Relaxed structures: Fe2CrO5

One point defect at a time was put into Fe2CrO5: O vacancy (next to 1 Cr and 3 Fe); Fe vacancy. The perfect cell has 48 atoms. Its lattice was held, and the atoms relaxed.

Fe2CrO5 (C2/c), spin-polarized, relaxed in PBEsol:
{"group": "C2/c", "cell": {"a": 9.316, "b": 4.812, "c": 6.863, "beta": 111.33}, "sites": [["Cr", "4a", 0, 0, 0], ["Fe", "8f", 0.1241, 0.4946, 0.2141], ["O", "4e", 0, 0.1954, 0.75], ["O", "8f", 0.0869, 0.3452, 0.446], ["O", "8f", 0.1924, 0.154, 0.1589]]}

A neutral O vacancy (next to 1 Cr and 3 Fe) in Fe2CrO5 (C2/c), 48-atom cell, spin-polarized, relaxed in PBEsol:
47
Lattice="2.4421 -0.0002 -6.4138 4.6583 -7.2186 -0.0399 -4.6575 -7.2182 0.0398" pbc="T T T"
Cr 2.42 -9.636 -6.408
Cr -2.201 -7.217 -6.371
O 1.495 -12.778 -6.062
O 1.49 -3.148 -6.057
O 1.503 -7.975 -6.04
O -0.812 -6.471 -5.372
O 3.841 -4.072 -5.412
O 3.799 -8.874 -5.318
Fe 3.069 -2.432 -5.051
Fe 3.078 -12.054 -5.05
Fe 3.077 -7.228 -5.034
O 1.826 -10.559 -4.803
O 1.832 -5.775 -4.8
O 1.825 -0.937 -4.814
Fe 0.591 -12.049 -4.573
Fe 0.625 -7.267 -4.553
Fe 0.587 -2.426 -4.563
O -0.177 -8.886 -4.202
O 4.468 -6.468 -4.225
O -0.183 -4.074 -4.208
O 2.167 -12.77 -3.561
O 2.163 -3.153 -3.561
Cr 1.165 -9.621 -3.187
Cr -3.422 -7.214 -3.161
Cr 1.217 -4.808 -3.211
O 0.281 -11.281 -2.852
O 0.319 -6.512 -2.871
O 0.294 -1.661 -2.85
O 2.625 -10.343 -2.222
O -2.025 -7.962 -2.161
O 2.655 -5.569 -2.242
Fe 1.856 -11.993 -1.851
Fe 1.882 -7.211 -1.91
Fe 1.853 -2.384 -1.844
O 0.623 -13.492 -1.6
O 0.629 -8.688 -1.606
O 0.611 -3.88 -1.604
Fe -0.638 -12.01 -1.361
Fe -0.631 -7.197 -1.359
Fe -0.629 -2.385 -1.367
O 3.264 -7.952 -1.078
O -1.404 -10.366 -1.008
O -1.406 -5.548 -1.015
O 0.942 -11.28 -0.353
O 0.894 -6.45 -0.389
O 0.942 -1.662 -0.35
Cr -0.009 -4.808 -0.009

A neutral Fe vacancy in Fe2CrO5 (C2/c), 48-atom cell, spin-polarized, relaxed in PBEsol:
47
Lattice="2.4421 -0.0002 -6.4138 4.6583 -7.2186 -0.0399 -4.6575 -7.2182 0.0398" pbc="T T T"
Cr 2.481 -9.503 -6.352
Cr -2.209 -7.22 -6.358
Cr 2.457 -4.934 -6.345
O 1.516 -12.78 -6.052
O 1.409 -8.002 -6.142
O 1.552 -3.179 -6.045
O 3.877 -9.097 -5.475
O -0.776 -6.472 -5.392
O 3.854 -4.091 -5.396
Fe 3.074 -12.06 -5.058
Fe 3.089 -2.441 -5.052
O 1.84 -10.549 -4.807
O 1.723 -5.665 -4.829
O 1.832 -0.946 -4.806
Fe 0.718 -7.234 -4.627
Fe 0.581 -2.452 -4.569
Fe 0.588 -12.047 -4.545
O -0.158 -8.883 -4.222
O 4.546 -6.416 -4.171
O -0.208 -4.066 -4.173
O 2.175 -12.77 -3.551
O 2.149 -3.144 -3.566
O 2.107 -7.995 -3.521
Cr 5.79 -7.203 -3.292
Cr 1.228 -9.599 -3.202
Cr 1.201 -4.816 -3.206
O 0.283 -6.471 -2.883
O 0.251 -1.655 -2.859
O 0.278 -11.276 -2.842
O 2.625 -10.364 -2.184
O -2.056 -7.958 -2.182
O 2.643 -5.543 -2.246
Fe 1.844 -7.171 -1.857
Fe 1.865 -12.002 -1.833
Fe 1.875 -2.374 -1.835
O 0.619 -13.497 -1.597
O 0.596 -8.68 -1.596
O 0.61 -3.871 -1.578
Fe -0.627 -11.995 -1.36
Fe -0.646 -7.193 -1.356
Fe -0.621 -2.388 -1.351
O -1.378 -10.366 -0.98
O 3.259 -7.963 -1.039
O -1.414 -5.555 -0.99
O 0.926 -6.413 -0.476
O 0.91 -11.283 -0.357
O 0.941 -1.665 -0.347
